Computed properties of SnGeSe4 (P-3m1)

This crystal was modelled from SnSe2 (P-3m1) by making a 1 + 1 superlattice of Sn and Ge (0001) planes.

The geometry is from PBE+D3(BJ) (our DFT code, 420 eV cutoff) under symmetry constraints. Single-point runs followed with r2SCAN+rVV10 (VASP).

Computing times, on virtual CPUs of a shared Intel Xeon (Granite Rapids) server
Method | k-points | One run
PBE+D3(BJ) (our DFT code) | 13×13×4 | 1.7 min on 1 CPU
r2SCAN+rVV10 (VASP) | 13×13×4 | not given
One run is the wall time to compute the 6-atom cell from scratch, at fixed geometry with those k-points, plus any analysis of its bands, orbitals and charges, which differs between methods.

The density of states is a broadened average over interpolated bands, and can be 20% or more from the value at the Fermi level itself.

Property | PBE+D3(BJ) | r2SCAN+rVV10
Formation energy (eV/atom) | −0.243 | n/a
Volume per atom (Å³) | 23.76 | n/a
Bulk modulus (GPa) | 36 | n/a
Density of states within 0.4 eV of E_F (states/eV per atom) | 0.24 | 0.16
Shear modulus (GPa) | 18 | n/a

It has no band gap in PBE+D3(BJ), and the states at the Fermi level are mainly Se p.

At 0 K, PBE+D3(BJ) finds no imaginary vibration at the zone centre.

Trigonal, P-3m1 (No. 164), with a = 3.731 Å, c = 11.821 Å
Se 2d (2/3, 1/3, 0.3619), 2d (1/3, 2/3, 0.1248)
Ge 1a (0, 0, 0)
Sn 1b (0, 0, 1/2)